Relaxed structures: TiFeO4

In TiFeO4, one Fe atom in 5 was replaced by Co, Ru or Os. All runs used one cell of 30 atoms, in which the atoms and the lattice relaxed.

TiFeO4 (I-4m2), spin-polarized, relaxed in r2SCAN:
{"group": "I-4m2", "cell": {"a": 3.782, "c": 9.235}, "sites": [["Fe", "2a", 0, 0, 0], ["O", "4e", 0, 0, 0.2049], ["O", "4f", 0, 0.5, 0.0361], ["Ti", "2c", 0, 0.5, 0.25]]}

TiFeO4 (I-4m2), spin-polarized, relaxed in PBEsol (doubtful):
{"group": "I-4m2", "cell": {"a": 3.729, "c": 9.188}, "sites": [["Fe", "2a", 0, 0, 0], ["O", "4e", 0, 0, 0.2015], ["O", "4f", 0, 0.5, 0.0344], ["Ti", "2c", 0, 0.5, 0.25]]}

TiFeO4 (I-4m2), spin-polarized, relaxed in r2SCAN+rVV10:
{"group": "I-4m2", "cell": {"a": 3.777, "c": 9.175}, "sites": [["Fe", "2a", 0, 0, 0], ["O", "4e", 0, 0, 0.2058], ["O", "4f", 0, 0.5, 0.0349], ["Ti", "2c", 0, 0.5, 0.25]]}

TiFeO4 (I-4m2), spin-polarized, relaxed in HSE06:
{"group": "I-4m2", "cell": {"a": 3.778, "c": 9.288}, "sites": [["Fe", "2a", 0, 0, 0], ["O", "4e", 0, 0, 0.2043], ["O", "4f", 0, 0.5, 0.0395], ["Ti", "2c", 0, 0.5, 0.25]]}

Co substituting for Fe in TiFeO4 (I-4m2), 1 in 5, spin-polarized, relaxed in r2SCAN:
{"group": "I-4", "cell": {"a": 8.413, "c": 9.21}, "sites": [["Co", "2a", 0, 0, 0], ["Fe", "8g", 0.1049, 0.3006, 0.4977], ["O", "4e", 0, 0, 0.2042], ["O", "4f", 0, 0.5, 0.0364], ["O", "8g", 0.0974, 0.8024, 0.9634], ["O", "8g", 0.1002, 0.3011, 0.7014], ["O", "8g", 0.1007, 0.8002, 0.5344], ["O", "8g", 0.1032, 0.3009, 0.2957], ["Ti", "2c", 0, 0.5, 0.25], ["Ti", "8g", 0.096, 0.8014, 0.7514]]}

Co substituting for Fe in TiFeO4 (I-4m2), 1 in 5, spin-polarized, relaxed in PBEsol:
{"group": "I-4", "cell": {"a": 8.299, "c": 9.275}, "sites": [["Co", "2a", 0, 0, 0], ["Fe", "8g", 0.1044, 0.3011, 0.5001], ["O", "4e", 0, 0, 0.2021], ["O", "4f", 0, 0.5, 0.0361], ["O", "8g", 0.0994, 0.8002, 0.5344], ["O", "8g", 0.0996, 0.8007, 0.9622], ["O", "8g", 0.1001, 0.3017, 0.6991], ["O", "8g", 0.1046, 0.3024, 0.3006], ["Ti", "2c", 0, 0.5, 0.25], ["Ti", "8g", 0.0982, 0.8016, 0.7486]]}

Co substituting for Fe in TiFeO4 (I-4m2), 1 in 5, spin-polarized, relaxed in r2SCAN+rVV10:
{"group": "I-4", "cell": {"a": 8.402, "c": 9.154}, "sites": [["Co", "2a", 0, 0, 0], ["Fe", "8g", 0.1051, 0.3007, 0.4979], ["O", "4e", 0, 0, 0.2052], ["O", "4f", 0, 0.5, 0.0353], ["O", "8g", 0.0976, 0.8024, 0.9643], ["O", "8g", 0.1003, 0.3012, 0.7023], ["O", "8g", 0.1005, 0.8001, 0.5333], ["O", "8g", 0.1033, 0.301, 0.2951], ["Ti", "2c", 0, 0.5, 0.25], ["Ti", "8g", 0.096, 0.8015, 0.7512]]}

Co substituting for Fe in TiFeO4 (I-4m2), 1 in 5, spin-polarized, relaxed in HSE06:
{"group": "I-4", "cell": {"a": 8.454, "c": 9.113}, "sites": [["Co", "2a", 0, 0, 0], ["Fe", "8g", 0.1018, 0.2999, 0.5033], ["O", "4e", 0, 0, 0.2065], ["O", "4f", 0, 0.5, 0.0378], ["O", "8g", 0.0937, 0.7984, 0.5351], ["O", "8g", 0.0996, 0.3004, 0.7048], ["O", "8g", 0.1019, 0.2999, 0.2995], ["O", "8g", 0.1034, 0.8007, 0.9624], ["Ti", "2c", 0, 0.5, 0.25], ["Ti", "8g", 0.0968, 0.8045, 0.7532]]}

Ru substituting for Fe in TiFeO4 (I-4m2), 1 in 5, spin-polarized, relaxed in r2SCAN (doubtful):
{"group": "I-4", "cell": {"a": 8.459, "c": 9.425}, "sites": [["Fe", "8g", 0.1007, 0.3015, 0.4932], ["O", "4e", 0, 0, 0.2104], ["O", "4f", 0, 0.5, 0.0395], ["O", "8g", 0.095, 0.8006, 0.9584], ["O", "8g", 0.0995, 0.3016, 0.7016], ["O", "8g", 0.103, 0.302, 0.2931], ["O", "8g", 0.1054, 0.8004, 0.5385], ["Ru", "2a", 0, 0, 0], ["Ti", "2c", 0, 0.5, 0.25], ["Ti", "8g", 0.0983, 0.7953, 0.745]]}

Ru substituting for Fe in TiFeO4 (I-4m2), 1 in 5, spin-polarized, relaxed in PBEsol (doubtful):
{"group": "I-4", "cell": {"a": 8.403, "c": 9.332}, "sites": [["Fe", "8g", 0.1013, 0.3027, 0.4952], ["O", "4e", 0, 0, 0.2138], ["O", "4f", 0, 0.5, 0.0381], ["O", "8g", 0.0949, 0.8009, 0.9587], ["O", "8g", 0.0994, 0.303, 0.6988], ["O", "8g", 0.1057, 0.8001, 0.534], ["O", "8g", 0.1064, 0.3035, 0.2962], ["Ru", "2a", 0, 0, 0], ["Ti", "2c", 0, 0.5, 0.25], ["Ti", "8g", 0.0981, 0.7969, 0.7418]]}

Ru substituting for Fe in TiFeO4 (I-4m2), 1 in 5, spin-polarized, relaxed in r2SCAN+rVV10 (doubtful):
{"group": "I-4", "cell": {"a": 8.448, "c": 9.375}, "sites": [["Fe", "8g", 0.1007, 0.3015, 0.4934], ["O", "4e", 0, 0, 0.2112], ["O", "4f", 0, 0.5, 0.0385], ["O", "8g", 0.0948, 0.8003, 0.959], ["O", "8g", 0.0995, 0.3016, 0.7023], ["O", "8g", 0.1031, 0.302, 0.2923], ["O", "8g", 0.1054, 0.8003, 0.5373], ["Ru", "2a", 0, 0, 0], ["Ti", "2c", 0, 0.5, 0.25], ["Ti", "8g", 0.0984, 0.7953, 0.7449]]}

Os substituting for Fe in TiFeO4 (I-4m2), 1 in 5, spin-polarized, relaxed in r2SCAN (doubtful):
{"group": "I-4", "cell": {"a": 8.456, "c": 9.568}, "sites": [["Fe", "8g", 0.098, 0.3019, 0.4905], ["O", "4e", 0, 0, 0.2073], ["O", "4f", 0, 0.5, 0.0404], ["O", "8g", 0.0916, 0.8038, 0.9616], ["O", "8g", 0.1002, 0.3012, 0.2909], ["O", "8g", 0.1031, 0.3025, 0.7027], ["O", "8g", 0.1056, 0.7987, 0.5424], ["Os", "2a", 0, 0, 0], ["Ti", "2c", 0, 0.5, 0.25], ["Ti", "8g", 0.0987, 0.7929, 0.7408]]}

Os substituting for Fe in TiFeO4 (I-4m2), 1 in 5, spin-polarized, relaxed in PBEsol (doubtful):
{"group": "I-4", "cell": {"a": 8.419, "c": 9.362}, "sites": [["Fe", "8g", 0.0988, 0.3034, 0.492], ["O", "4e", 0, 0, 0.2117], ["O", "4f", 0, 0.5, 0.0385], ["O", "8g", 0.0913, 0.8024, 0.9596], ["O", "8g", 0.1006, 0.3033, 0.6983], ["O", "8g", 0.104, 0.3021, 0.2937], ["O", "8g", 0.1082, 0.7997, 0.5353], ["Os", "2a", 0, 0, 0], ["Ti", "2c", 0, 0.5, 0.25], ["Ti", "8g", 0.0991, 0.7937, 0.7394]]}

Os substituting for Fe in TiFeO4 (I-4m2), 1 in 5, spin-polarized, relaxed in r2SCAN+rVV10 (doubtful):
{"group": "I-4", "cell": {"a": 8.445, "c": 9.511}, "sites": [["Fe", "8g", 0.0981, 0.302, 0.4909], ["O", "4e", 0, 0, 0.2082], ["O", "4f", 0, 0.5, 0.0394], ["O", "8g", 0.0916, 0.8034, 0.9621], ["O", "8g", 0.1002, 0.3011, 0.2901], ["O", "8g", 0.1029, 0.3023, 0.7035], ["O", "8g", 0.1056, 0.7985, 0.541], ["Os", "2a", 0, 0, 0], ["Ti", "2c", 0, 0.5, 0.25], ["Ti", "8g", 0.0988, 0.7929, 0.7406]]}
